Relaxed structures: ScAgGe

The outermost plane of Ag on both faces of a (10-10) film of ScAgGe was replaced by Zn, Cd or Au. The film has 12 atoms in its cell. They relaxed, at the in-plane lattice that an earlier step gave it.

A (10-10) film of ScAgGe, about 8 Å thick (on the ordered crystal's own axes), relaxed in PBEsol (VASP):
12
Lattice="3.9952 0 0 0 6.811 0 0 0 18.901" pbc="T T F"
Ge 0 3.312 6.351
Ag 1.998 5.045 6.632
Sc 0 0.627 6.7
Ag 1.998 2.583 7.987
Ge 1.998 0.066 8.466
Sc 0 4.832 8.898
Sc 0 1.426 10.003
Ge 1.998 3.471 10.435
Ag 1.998 5.988 10.914
Sc 0 4.032 12.201
Ag 1.998 1.639 12.269
Ge 0 6.718 12.55

A (10-10) film of ScAgGe, about 8 Å thick (on the ordered crystal's own axes), with Zn for the outermost Ag, relaxed in PBEsol (VASP):
12
Lattice="3.9952 0 0 0 6.811 0 0 0 19.2012" pbc="T T F"
Ge 0 3.421 6.522
Sc 0 0.548 6.809
Zn 1.998 5.001 6.794
Ag 1.998 2.61 8.117
Ge 1.998 0.031 8.583
Sc 0 4.853 9.132
Sc 0 1.447 10.069
Ge 1.998 3.437 10.618
Ag 1.998 6.016 11.084
Zn 1.998 1.596 12.407
Sc 0 3.954 12.393
Ge 0 0.016 12.679

A (10-10) film of ScAgGe, about 8 Å thick (on the ordered crystal's own axes), with Cd for the outermost Ag, relaxed in PBEsol (VASP):
12
Lattice="3.9952 0 0 0 6.811 0 0 0 19.2012" pbc="T T F"
Cd 1.998 5.122 6.37
Ge 0 3.28 6.549
Sc 0 0.559 6.749
Ag 1.998 2.616 8.136
Ge 1.998 0.044 8.595
Sc 0 4.843 9.108
Sc 0 1.437 10.093
Ge 1.998 3.449 10.607
Ag 1.998 6.022 11.065
Sc 0 3.965 12.452
Ge 0 6.686 12.652
Cd 1.998 1.717 12.832

A (10-10) film of ScAgGe, about 8 Å thick (on the ordered crystal's own axes), with Au for the outermost Ag, relaxed in PBEsol (VASP):
12
Lattice="3.9952 0 0 0 6.811 0 0 0 19.2012" pbc="T T F"
Ge 0 3.338 6.408
Sc 0 0.56 6.82
Au 1.998 5.076 6.853
Ag 1.998 2.566 8.106
Ge 1.998 0.09 8.659
Sc 0 4.835 9.02
Sc 0 1.429 10.181
Ge 1.998 3.495 10.542
Ag 1.998 5.971 11.095
Au 1.998 1.671 12.348
Sc 0 3.966 12.381
Ge 0 6.744 12.793
